Crystal record: Sr2CoH6 (Fm-3m)

Sr2CoH6 was built from Pb2FeH6 (Fm-3m; itself made from Sr2FeH6 by substitution) by replacing Pb by Sr, then replacing Fe by Co.

Method
We optimised the atoms and lattice with plane-wave PBE in VASP, keeping the symmetry. For comparison we relaxed it with the machine-learned potential SevenNet-0, MS2 (GPAW) and PBEsol (GPAW).

Computing times, on virtual CPUs of a shared server
Method | k-points | One run
PBE (VASP) | 7×7×7 | not given
PBEsol (GPAW) | 7×7×7 | 33 s on 2 CPUs
MS2 (GPAW) | 7×7×7 | 3.5 min on 2 CPUs
SevenNet-0 | n/a | under 1 s on 1 CPU
One run is the wall time to compute the 9-atom cell from scratch, at fixed geometry with those k-points, plus any analysis of its bands, orbitals and charges, which differs between methods.

The density of states is a broadened average over interpolated bands, and can be 20% or more from the value at the Fermi level itself. The properties listed below are for a state with no moment on Co.

Structure
data_Sr2CoH6
_symmetry_space_group_name_H-M 'Fm-3m'
_symmetry_Int_Tables_number 225
_cell_length_a 7.432
_cell_length_b 7.432
_cell_length_c 7.432
_cell_angle_alpha 90
_cell_angle_beta 90
_cell_angle_gamma 90
loop_
_atom_site_label
_atom_site_fract_x
_atom_site_fract_y
_atom_site_fract_z
H1 0 0 0.2156
Co1 0 0 0
Sr1 0.25 0.25 0.25

Properties
Formation energy (eV/atom): PBE gives −0.483, SevenNet-0 gives −0.554, MS2 gives −0.585, PBEsol gives −0.564
Volume per atom (Å³): PBE gives 11.41, SevenNet-0 gives 11.68, MS2 gives 11.22, PBEsol gives 10.98
Bulk modulus (GPa): SevenNet-0 gives 51
Density of states at E_F (states/eV per atom): PBE gives 0.18, MS2 gives 0.18, PBEsol gives 0.17
Shear modulus (GPa): SevenNet-0 gives 24
Debye temperature from elasticity (K): SevenNet-0 gives 367
Highest phonon at Γ (cm⁻¹): PBE gives 1531, SevenNet-0 gives 1644, MS2 gives 1555, PBEsol gives 1587

It has no band gap in PBE, and the states at the Fermi level are mainly Co d.

Stability
At 0 K, PBE finds no imaginary vibration at the zone centre.